Relaxed structures: IrNiCu4Ga4

A uniaxial stress strained IrNiCu4Ga4 along [001]. Positive strain is tensile. The atoms and the rest of the lattice relaxed, so that the only stress is the imposed one.

IrNiCu4Ga4 (P4mm), -0.75% uniaxial strain along [001], relaxed in PBEsol (VASP):
{"group": "P4mm", "cell": {"a": 3.049, "c": 13.792}, "sites": [["Cu", "1b", 0.5, 0.5, 0.3043], ["Cu", "1b", 0.5, 0.5, 0.5074], ["Cu", "1b", 0.5, 0.5, 0.7066], ["Cu", "1b", 0.5, 0.5, 0.8874], ["Ga", "1a", 0, 0, 0.2001], ["Ga", "1a", 0, 0, 0.4049], ["Ga", "1a", 0, 0, 0.6154], ["Ga", "1a", 0, 0, 0.9807], ["Ir", "1b", 0.5, 0.5, 0.0949], ["Ni", "1a", 0, 0, 0.7985]]}

IrNiCu4Ga4 (P4mm), -1.5% uniaxial strain along [001], relaxed in PBEsol (VASP):
{"group": "P4mm", "cell": {"a": 3.06, "c": 13.687}, "sites": [["Cu", "1b", 0.5, 0.5, 0.3045], ["Cu", "1b", 0.5, 0.5, 0.507], ["Cu", "1b", 0.5, 0.5, 0.7063], ["Cu", "1b", 0.5, 0.5, 0.8875], ["Ga", "1a", 0, 0, 0.2003], ["Ga", "1a", 0, 0, 0.4049], ["Ga", "1a", 0, 0, 0.6151], ["Ga", "1a", 0, 0, 0.9808], ["Ir", "1b", 0.5, 0.5, 0.0953], ["Ni", "1a", 0, 0, 0.7983]]}

IrNiCu4Ga4 (P4mm), -2.25% uniaxial strain along [001], relaxed in PBEsol (VASP):
{"group": "P4mm", "cell": {"a": 3.071, "c": 13.583}, "sites": [["Cu", "1b", 0.5, 0.5, 0.3049], ["Cu", "1b", 0.5, 0.5, 0.5066], ["Cu", "1b", 0.5, 0.5, 0.7058], ["Cu", "1b", 0.5, 0.5, 0.8877], ["Ga", "1a", 0, 0, 0.2006], ["Ga", "1a", 0, 0, 0.405], ["Ga", "1a", 0, 0, 0.6146], ["Ga", "1a", 0, 0, 0.981], ["Ir", "1b", 0.5, 0.5, 0.0958], ["Ni", "1a", 0, 0, 0.7981]]}

IrNiCu4Ga4 (P4mm), -2.25% uniaxial strain along [001], other dimensions held, relaxed in PBEsol (VASP):
{"group": "P4mm", "cell": {"a": 3.038, "c": 13.583}, "sites": [["Cu", "1b", 0.5, 0.5, 0.3052], ["Cu", "1b", 0.5, 0.5, 0.5069], ["Cu", "1b", 0.5, 0.5, 0.7055], ["Cu", "1b", 0.5, 0.5, 0.8874], ["Ga", "1a", 0, 0, 0.2014], ["Ga", "1a", 0, 0, 0.4052], ["Ga", "1a", 0, 0, 0.6143], ["Ga", "1a", 0, 0, 0.9807], ["Ir", "1b", 0.5, 0.5, 0.0956], ["Ni", "1a", 0, 0, 0.7978]]}
